Relaxed structures: HfTiO4

One point defect at a time was put into HfTiO4: O vacancy (2-fold site); Hf vacancy; H interstitial. The perfect cell has 24 atoms. Its lattice was held, and the atoms relaxed.

HfTiO4 (P21/m), relaxed in PBE (GPAW):
{"group": "P2_1/m", "cell": {"a": 6.054, "b": 3.637, "c": 6.995, "beta": 112.1}, "sites": [["Hf", "2e", 0.2699, 0.25, 0.2964], ["O", "2e", 0.0893, 0.75, 0.6847], ["O", "2e", 0.1123, 0.75, 0.2086], ["O", "2e", 0.3594, 0.25, 0.0421], ["O", "2e", 0.4222, 0.25, 0.6153], ["Ti", "2e", 0.2066, 0.25, 0.7735]]}

A neutral O vacancy (2-fold site) in HfTiO4 (P21/m), 24-atom cell, relaxed in PBE (GPAW):
23
Lattice="6.0207 3.6369 -0.6322 -6.0207 3.6369 0.6322 -2.7268 0 6.8036" pbc="T T T"
O 3.915 4.546 -0.047
Ti 2.06 2.699 1.182
O 0.023 2.746 1.282
O 0.023 6.346 1.282
Ti -3.961 2.756 1.814
O 1.642 4.546 1.791
Hf -0.584 0.909 1.968
Hf -0.621 4.546 2.001
O -4.456 4.546 2.441
O -2.224 2.885 2.753
O -2.224 6.207 2.753
O -0.623 0.909 3.988
O -0.509 4.546 4.086
O 1.684 2.694 4.399
Hf -2.118 2.749 4.826
Hf -2.118 6.343 4.826
O -4.337 2.762 5.031
Ti 1.266 4.546 4.976
O -2.795 0.909 5.44
O -2.747 4.546 5.632
Ti -4.841 4.546 5.696
O -0.57 2.505 6.199
O -6.591 2.95 6.831

A neutral Hf vacancy in HfTiO4 (P21/m), 24-atom cell, spin-polarized, relaxed in PBE (GPAW):
23
Lattice="6.0207 3.6369 -0.6322 -6.0207 3.6369 0.6322 -2.7268 0 6.8036" pbc="T T T"
O 3.575 4.546 -0.302
O -2.095 4.546 0.245
Ti 1.944 2.755 1.359
O 0.152 3.038 1.46
O 0.152 6.054 1.46
Ti -4.077 2.701 1.991
Hf -1.098 4.546 1.984
O 1.961 4.546 2.229
O -4.305 4.546 2.489
O -2.294 2.959 2.805
O -2.294 6.133 2.805
O -0.46 4.546 4.016
O 1.758 2.74 4.174
O -0.598 0.909 4.263
Ti 1.304 4.546 4.6
O -4.263 2.715 4.807
Hf -2.007 2.672 4.825
Hf -2.007 6.42 4.825
Ti -4.762 4.546 5.278
O -2.678 4.546 5.334
O -2.742 0.909 5.643
O -0.612 2.9 6.359
O -6.633 2.556 6.991

A neutral H interstitial in HfTiO4 (P21/m), 24-atom cell, spin-polarized, relaxed in PBE (GPAW):
25
Lattice="6.0207 3.6369 -0.6322 -6.0207 3.6369 0.6322 -2.7268 0 6.8036" pbc="T T T"
O 4.053 4.554 -0.018
O -2.153 4.554 0.646
Ti 2.092 2.662 1.166
O 0.111 2.803 1.393
O 0.111 6.306 1.393
Ti -3.929 2.81 1.799
Hf -0.515 0.917 2.023
O 1.816 4.554 2.003
Hf -0.721 4.554 2.06
O -4.374 4.554 2.466
O -2.156 2.789 2.777
H 2.433 4.554 2.766
O -2.156 6.32 2.777
O -0.486 0.917 4.046
O -0.557 4.554 4.107
O 1.679 2.726 4.374
Hf -2.109 2.789 4.823
Hf -2.109 6.32 4.823
O -4.342 2.746 5.006
Ti 1.241 4.554 5.018
O -2.788 0.917 5.314
Ti -4.791 4.554 5.649
O -2.792 4.554 5.569
O -0.638 2.753 6.196
O -6.658 2.719 6.828
